Trigonal Ga2TeSe from first principles

The starting structure is that of GaSe (R3m), with 1/2 of the Se replaced by Te in one ordered arrangement.

r2SCAN+D3(BJ): meta-GGA DFT (VASP), gave the structure
G0W0@r2SCAN: many-body GW (VASP), at the r2SCAN+D3(BJ) geometry
rev-vdW-DF2: plane-wave DFT (Quantum ESPRESSO), relaxed for itself

Computing times, on virtual CPUs of a shared Intel Xeon server
Method | k-points | One run
r2SCAN+D3(BJ) (VASP) | 8×8×8 | not given
rev-vdW-DF2 (Quantum ESPRESSO) | 8×8×8 | 4 min on 4 CPUs
mBEEF (VASP) | 8×8×8 | not given
r2SCAN+rVV10 (VASP) | 8×8×8 | not given
HSEsol (VASP) | 4×4×4 | not given
HSE06+D3(BJ) (VASP) | 4×4×4 | not given
G0W0@r2SCAN (VASP) | 4×4×4 | not given
evGW@r2SCAN (VASP) | 4×4×4 | not given
One run is the wall time to compute the 4-atom cell from scratch, at fixed geometry with those k-points, plus any analysis of its bands, orbitals and charges, which differs between methods.

The G0W0@r2SCAN gap is rough, as its basis and k-mesh aren't fully converged. Spin-orbit coupling is left out of the properties listed below, though the crystal holds Te.

data_Ga2TeSe
_symmetry_space_group_name_H-M 'R3m'
_symmetry_Int_Tables_number 160
_cell_length_a 3.921
_cell_length_b 3.921
_cell_length_c 24.724
_cell_angle_alpha 90
_cell_angle_beta 90
_cell_angle_gamma 120
loop_
_atom_site_label
_atom_site_fract_x
_atom_site_fract_y
_atom_site_fract_z
Ga1 0 0 0.0469
Ga2 0 0 0.9488
Se1 0 0 0.5715
Te1 0 0 0.7668

Property | Method and value
Band gap (eV) | r2SCAN+D3(BJ) gives 0.86, G0W0@r2SCAN gives 1.45, rev-vdW-DF2 gives 0.25
Formation energy (eV/atom) | r2SCAN+D3(BJ) gives −0.517, rev-vdW-DF2 gives −0.416
Volume per atom (Å³) | r2SCAN+D3(BJ) gives 27.44, rev-vdW-DF2 gives 27.78
Bulk modulus (GPa) | rev-vdW-DF2 gives 27
Harmonic-mean hole mass (m_e) | r2SCAN+D3(BJ) gives 0.27
Shear modulus (GPa) | rev-vdW-DF2 gives 16

In r2SCAN+D3(BJ) the valence edge is mainly Se p and Te p. evGW@r2SCAN tends to overestimate gaps. The self-consistent evGW@r2SCAN in the program VASP gives a band gap of 1.54 eV.

At 0 K, r2SCAN+D3(BJ) finds no imaginary vibration at the zone centre.